Relaxed structures: PbSbO3

In PbSbO3, every Sb atom was replaced by Sc, As or In. Each began in the structure of PbSbO3, and the atoms and the lattice relaxed within its symmetry.

PbSbO3 (Fm-3m), unstable to distortion according to a learned potential, relaxed in PBE (CP2K):
{"group": "Fm-3m", "cell": {"a": 8.55}, "sites": [["O", "24e", 0, 0, 0.2403], ["Pb", "8c", 0.25, 0.25, 0.25], ["Sb", "4a", 0, 0, 0], ["Sb", "4b", 0, 0, 0.5]]}

PbScO3 (Pm-3m), unstable to distortion according to a learned potential, relaxed in PBE (CP2K):
{"group": "Pm-3m", "cell": {"a": 4.149}, "sites": [["O", "3d", 0, 0, 0.5], ["Pb", "1b", 0.5, 0.5, 0.5], ["Sc", "1a", 0, 0, 0]]}

PbAsO3 (Fm-3m), unstable to distortion according to a learned potential, relaxed in PBE (CP2K):
{"group": "Fm-3m", "cell": {"a": 8.06}, "sites": [["As", "4a", 0, 0, 0], ["As", "4b", 0, 0, 0.5], ["O", "24e", 0, 0, 0.2379], ["Pb", "8c", 0.25, 0.25, 0.25]]}

PbInO3 (Pm-3m), unstable to distortion according to a learned potential, relaxed in PBE (CP2K):
{"group": "Pm-3m", "cell": {"a": 4.246}, "sites": [["In", "1a", 0, 0, 0], ["O", "3d", 0, 0, 0.5], ["Pb", "1b", 0.5, 0.5, 0.5]]}

PbAsO3 (Fm-3m), held on the lattice of PbSbO3, relaxed in PBEsol (VASP):
{"group": "Fm-3m", "cell": {"a": 8.355}, "sites": [["As", "4a", 0, 0, 0], ["As", "4b", 0, 0, 0.5], ["O", "24e", 0, 0, 0.2338], ["Pb", "8c", 0.25, 0.25, 0.25]]}

PbAsO3 (Fm-3m), held on the lattice of PbSbO3, relaxed in PBE (CP2K):
{"group": "Fm-3m", "cell": {"a": 8.549}, "sites": [["As", "4a", 0, 0, 0], ["As", "4b", 0, 0, 0.5], ["O", "24e", 0, 0, 0.2349], ["Pb", "8c", 0.25, 0.25, 0.25]]}
